Relaxed structures: SrAl2ZrO6

Hydrostatic pressure was applied to SrAl2ZrO6. The atoms and the lattice relaxed at each pressure.

SrAl2ZrO6 (R32), at 4 GPa, relaxed in PBEsol (Quantum ESPRESSO):
{"group": "R32", "cell": {"a": 5.22, "c": 12.61}, "sites": [["Al", "6c", 0, 0, 0.2523], ["O", "9d", 0, 0.4485, 0], ["O", "9e", 0, 0.6054, 0.5], ["Sr", "3a", 0, 0, 0], ["Zr", "3b", 0, 0, 0.5]]}

SrAl2ZrO6 (R32), at 8 GPa, relaxed in PBEsol (Quantum ESPRESSO):
{"group": "R32", "cell": {"a": 5.191, "c": 12.511}, "sites": [["Al", "6c", 0, 0, 0.252], ["O", "9d", 0, 0.4488, 0], ["O", "9e", 0, 0.6038, 0.5], ["Sr", "3a", 0, 0, 0], ["Zr", "3b", 0, 0, 0.5]]}

SrAl2ZrO6 (R32), at 12 GPa, relaxed in PBEsol (Quantum ESPRESSO):
{"group": "R32", "cell": {"a": 5.165, "c": 12.421}, "sites": [["Al", "6c", 0, 0, 0.2516], ["O", "9d", 0, 0.4491, 0], ["O", "9e", 0, 0.6024, 0.5], ["Sr", "3a", 0, 0, 0], ["Zr", "3b", 0, 0, 0.5]]}

SrAl2ZrO6 (R32), at 16 GPa, relaxed in PBEsol (Quantum ESPRESSO):
{"group": "R32", "cell": {"a": 5.141, "c": 12.338}, "sites": [["Al", "6c", 0, 0, 0.2514], ["O", "9d", 0, 0.4494, 0], ["O", "9e", 0, 0.6011, 0.5], ["Sr", "3a", 0, 0, 0], ["Zr", "3b", 0, 0, 0.5]]}
